Relaxed structures: OsRuAl4

One point defect at a time was put into OsRuAl4: Al vacancy (next to 9 Al, 3 Os and 2 Ru); Ru-on-Os antisite. The perfect cell has 36 atoms. Its lattice was held, and the atoms relaxed.

A neutral Al vacancy (next to 9 Al, 3 Os and 2 Ru) in OsRuAl4 (C2/m), 36-atom cell, relaxed in PBEsol (VASP):
35
Lattice="-2.2335 4.7119 -5.8856 2.2335 4.7119 5.8856 8.9252 0 0.0357" pbc="T T T"
Al -1.446 3.257 -4.027
Al 2.676 4.712 -3.996
Al -1.446 6.166 -4.027
Ru 1.144 3.099 -2.871
Ru 5.633 4.712 -2.907
Ru 1.144 6.325 -2.871
Al -0.686 1.614 -1.992
Al 3.762 3.151 -1.959
Al 3.762 6.273 -1.959
Al -0.686 7.81 -1.992
Al -0.646 4.712 -1.927
Al 6.259 3.129 -0.962
Al 1.815 4.712 -0.972
Al 6.259 6.295 -0.962
Al 1.837 1.478 -0.897
Al 1.837 7.946 -0.897
Os 4.47 1.593 -0.007
Os 4.443 4.712 0.011
Os 4.47 7.831 -0.007
Os 8.923 3.12 0.052
Os 8.923 6.303 0.052
Al 2.671 3.12 1.038
Al 7.127 4.712 1.04
Al 2.671 6.304 1.038
Al 7.075 1.557 1.08
Al 7.075 7.867 1.08
Al 5.136 3.15 1.955
Al 9.61 4.712 1.97
Al 5.136 6.274 1.955
Ru 7.839 3.122 2.952
Ru 3.35 4.712 2.958
Ru 7.839 6.301 2.952
Al 6.053 4.712 3.958
Al 8.516 4.712 4.895
Os 11.002 4.712 5.855

A neutral Ru-on-Os antisite in OsRuAl4 (C2/m), 36-atom cell, relaxed in PBEsol (VASP):
{"group": "C2/m", "cell": {"a": 12.59, "b": 9.424, "c": 8.925, "beta": 111.01}, "sites": [["Al", "4i", 0.0851, 0.5, 0.2467], ["Al", "4i", 0.0861, 0, 0.7461], ["Al", "4i", 0.1657, 0, 0.5057], ["Al", "4i", 0.1658, 0.5, 0.0065], ["Al", "8j", 0.0847, 0.166, 0.2461], ["Al", "8j", 0.0857, 0.3332, 0.7468], ["Al", "8j", 0.1654, 0.1663, 0.0062], ["Al", "8j", 0.1655, 0.3332, 0.5058], ["Os", "2d", 0, 0.5, 0.5], ["Os", "4g", 0, 0.3329, 0], ["Os", "4h", 0, 0.1667, 0.5], ["Ru", "2a", 0, 0, 0], ["Ru", "4i", 0.2496, 0, 0.25], ["Ru", "8j", 0.2497, 0.3332, 0.2504]]}
